Relaxed structures: Pd

The crystal structure of Pd was changed from fcc to P63/mmc or R-3m. The composition was held, and the atoms and the lattice relaxed within each structure's symmetry.

Pd (Fm-3m), relaxed in SG4 (VASP):
{"group": "Fm-3m", "cell": {"a": 3.874}, "sites": [["Pd", "4a", 0, 0, 0]]}

Pd (P63/mmc), relaxed in r2SCAN+rVV10 (our DFT code):
{"group": "P6_3/mmc", "cell": {"a": 2.742, "c": 9.054}, "sites": [["Pd", "2a", 0, 0, 0], ["Pd", "2c", "1/3", "2/3", 0.25]]}

Pd (R-3m), relaxed in SG4 (VASP):
{"group": "R-3m", "cell": {"a": 2.728, "c": 20.332}, "sites": [["Pd", "3a", 0, 0, 0], ["Pd", "6c", 0, 0, 0.2224]]}

Pd (R-3m), relaxed in WC (Quantum ESPRESSO):
{"group": "R-3m", "cell": {"a": 2.739, "c": 20.421}, "sites": [["Pd", "3a", 0, 0, 0], ["Pd", "6c", 0, 0, 0.2224]]}

Pd (R-3m), relaxed in r2SCAN+rVV10 (our DFT code):
{"group": "R-3m", "cell": {"a": 2.738, "c": 20.448}, "sites": [["Pd", "3a", 0, 0, 0], ["Pd", "6c", 0, 0, 0.2224]]}

Pd (R-3m), relaxed in optB88-vdW (CP2K):
{"group": "R-3m", "cell": {"a": 2.785, "c": 20.728}, "sites": [["Pd", "3a", 0, 0, 0], ["Pd", "6c", 0, 0, 0.2225]]}
